NbRuNiCu (Pmmm)

The starting structure is a calculated one from the Alexandria database (agm005214038).

How was it computed?
We optimised the atoms and lattice with plane-wave r2SCAN in our DFT code, keeping the symmetry. For comparison we relaxed it with the hybrid HSE06 (our DFT code).

Computing times, on virtual CPUs of a shared AMD EPYC server
Method | k-points | One run
r2SCAN (our DFT code) | 11×10×10 | 47 s on 1 CPU
TM (VASP) | 11×10×10 | not given
SCAN (VASP) | 11×10×10 | not given
HSEsol (our DFT code) | 9×8×8 | 36 s on 4 CPUs
HSE06 (our DFT code) | 9×8×8 | 34 s on 4 CPUs
PBEsol+DMFT (w2dynamics) | 14×12×12 | not given
One run is the wall time to compute the 4-atom cell from scratch, at fixed geometry with those k-points, plus any analysis of its bands, orbitals and charges, which differs between methods. DMFT's k-points and times are for primitive cells, which can have fewer atoms, and one run covers its bands and all the iterations of its loop.

The properties listed below are for a state with no moment on Ni. The plasma energy is the unscreened one, from the bands' slopes on the Fermi surface, which was sampled on a fine grid of its own, and not on the k-mesh. It is not the plasmon's energy, which is shifted by transitions between bands. Among metals that have been measured, Drude fits to optical data mostly come within 10% of such values for simple and noble metals. They are up to about 40% lower for transition metals and their compounds, and lower still for strongly correlated ones. The mean over directions is a root mean square. The resistivity is only the part that phonons cause in a perfect, ordered crystal, by the Boltzmann equation with harmonic phonons and no thermal expansion. In tests, half of 74 compounds measured 1.1 to 2 times r2SCAN's value, or 1.2 to 2.1 times PBEsol's, in part from their defects. A quarter measured more, carbides often several times as much, and a few about a third less than was computed. The mean over directions is the inverse of the mean conductivity, and is near a polycrystal's value. HSE06 tends to make a metal's bands too wide and its moments too large, so a GGA is often nearer to measurement.

Where are the atoms?
The crystal is orthorhombic (Pmmm). Its primitive cell in POSCAR format:
NbRuNiCu
1.0
3.5174 0 0
0 3.7658 0
0 0 3.987
Ni Cu Nb Ru
1 1 1 1
Direct
0.5 0 0.5
0 0.5 0.5
0 0 0
0.5 0.5 0

What is known of its stability?
At 0 K, r2SCAN finds no imaginary vibration in a supercell of 192 atoms.

What does the calculation predict?
Formation energy (eV/atom): r2SCAN gives −0.173, HSE06 gives −0.175
Volume per atom (Å³): r2SCAN gives 13.20, HSE06 gives 13.12
Resistivity from phonons at 300 K (mean over directions), in μΩ cm: r2SCAN gives 12.7
Drude plasma energy (mean over directions), in eV: r2SCAN gives 3.09

It has no band gap in r2SCAN, and the states at the Fermi level are mainly Nb d and Ni d. It has none in HSEsol or HSE06 either. Dynamical mean-field theory (PBEsol+DMFT in w2dynamics; U = 3 eV and J = 0.48 eV on Nb d; U = 8.5 eV and J = 0.93 eV on Ni d; U = 4.7 eV and J = 0.62 eV on Ru d) describes the paramagnet at 600 K. Such results depend on U and J. The paramagnet is a Fermi liquid. It has a mass enhancement of 1.2 and no large unscreened d moment.